Relaxed structures: NaLiTi4O8

In NaLiTi4O8, every Ti atom was replaced by V or Zr. Each began in the structure of NaLiTi4O8, and the atoms and the lattice relaxed within its symmetry.

NaLiTi4O8 (F-43m), relaxed in PBE (VASP):
{"group": "F-43m", "cell": {"a": 8.59}, "sites": [["Li", "4a", 0, 0, 0], ["Na", "4d", 0.25, 0.25, 0.75], ["O", "16e", 0.107, 0.107, 0.607], ["O", "16e", 0.1386, 0.1386, 0.1386], ["Ti", "16e", 0.1249, 0.1249, 0.3751]]}

NaLiV4O8 (F-43m), held on the lattice of NaLiTi4O8, spin-polarized, relaxed in PBE (VASP):
{"group": "F-43m", "cell": {"a": 8.59}, "sites": [["Li", "4a", 0, 0, 0], ["Na", "4d", 0.25, 0.25, 0.75], ["O", "16e", 0.1043, 0.1043, 0.6043], ["O", "16e", 0.1376, 0.1376, 0.1376], ["V", "16e", 0.1266, 0.1266, 0.3734]]}
